Relaxed structures: Sc6GeTe5

Films of Sc6GeTe5 with (010) faces were cut to different thicknesses. Each has the bulk's composition, and bare surfaces. Indices refer to the conventional cell of the ordered crystal (C2/m). The in-plane lattice was held at the bulk's, and all atoms relaxed.

The (010) surface of Sc6GeTe5 (C2/m), 6.1 Å film, relaxed in r2SCAN:
12
Lattice="7.1549 -0.0018 0 -2.3823 6.7467 0 0 0 17.3085" pbc="T T F"
Te 0 0 6.476
Te 2.386 3.372 6.476
Sc 4.86 1.811 6.936
Sc -0.087 4.934 6.936
Te 3.577 -0.001 8.654
Sc 1.053 1.785 8.654
Ge -1.191 3.373 8.654
Sc 3.72 4.959 8.654
Sc 4.86 1.811 10.373
Sc -0.087 4.934 10.373
Te 0 0 10.833
Te 2.386 3.372 10.833

The (010) surface of Sc6GeTe5 (C2/m), 6.1 Å film, relaxed in PBEsol:
12
Lattice="7.0484 0 0 -2.3452 6.6513 0 0 0 17.3085" pbc="T T F"
Te 0 0 6.492
Te 2.352 3.326 6.492
Sc 4.778 1.774 6.934
Sc -0.075 4.878 6.934
Te 3.524 0 8.654
Sc 1.056 1.748 8.654
Ge -1.173 3.326 8.654
Sc 3.647 4.903 8.654
Sc 4.778 1.774 10.375
Sc -0.075 4.878 10.375
Te 0 0 10.817
Te 2.352 3.326 10.817

The (010) surface of Sc6GeTe5 (C2/m), 18.3 Å film, relaxed in r2SCAN:
36
Lattice="7.1544 -0.002 0 -2.3823 6.7472 0 0 0 29.5161" pbc="T T F"
Te 2.386 3.373 6.327
Te 0 0 6.351
Sc 4.884 1.843 6.89
Sc -0.112 4.903 6.89
Sc 1.029 1.834 8.452
Sc 3.743 4.911 8.452
Te 3.577 -0.001 8.572
Ge -1.191 3.374 8.663
Sc 4.85 1.829 10.486
Sc -0.078 4.916 10.486
Te 0 0 10.591
Te 2.386 3.373 10.692
Te 3.577 -0.001 12.612
Te -1.191 3.374 12.723
Sc 1.098 1.53 12.871
Sc 3.674 5.215 12.871
Ge 0 0 14.758
Sc 4.952 1.499 14.758
Te 2.386 3.373 14.758
Sc -0.18 5.246 14.758
Sc 1.098 1.53 16.645
Sc 3.674 5.215 16.645
Te -1.191 3.374 16.793
Te 3.577 -0.001 16.904
Te 2.386 3.373 18.824
Te 0 0 18.925
Sc 4.85 1.829 19.03
Sc -0.078 4.916 19.03
Te 3.577 -0.001 20.944
Ge -1.191 3.374 20.853
Sc 1.029 1.834 21.064
Sc 3.743 4.911 21.064
Sc 4.884 1.843 22.626
Sc -0.112 4.903 22.626
Te 0 0 23.165
Te 2.386 3.373 23.189

The (010) surface of Sc6GeTe5 (C2/m), 18.3 Å film, relaxed in PBEsol:
36
Lattice="7.0484 0 0 -2.3452 6.6513 0 0 0 29.5161" pbc="T T F"
Te 2.352 3.326 6.43
Te 0 0 6.466
Sc 4.802 1.806 6.986
Sc -0.099 4.845 6.986
Sc 1.04 1.801 8.558
Sc 3.663 4.85 8.558
Te 3.524 0 8.679
Ge -1.173 3.326 8.751
Te 0 0 10.64
Sc 4.776 1.792 10.575
Sc -0.073 4.859 10.575
Te 2.352 3.326 10.77
Te 3.524 0 12.627
Te -1.173 3.326 12.767
Sc 1.085 1.517 12.875
Sc 3.618 5.134 12.875
Ge 0 0 14.758
Sc 4.845 1.482 14.758
Te 2.352 3.326 14.758
Sc -0.142 5.169 14.758
Sc 1.085 1.517 16.641
Sc 3.618 5.134 16.641
Te -1.173 3.326 16.749
Te 3.524 0 16.889
Te 2.352 3.326 18.746
Te 0 0 18.876
Sc 4.776 1.792 18.941
Sc -0.073 4.859 18.941
Te 3.524 0 20.837
Ge -1.173 3.326 20.765
Sc 1.04 1.801 20.958
Sc 3.663 4.85 20.958
Sc 4.802 1.806 22.53
Sc -0.099 4.845 22.53
Te 0 0 23.05
Te 2.352 3.326 23.087
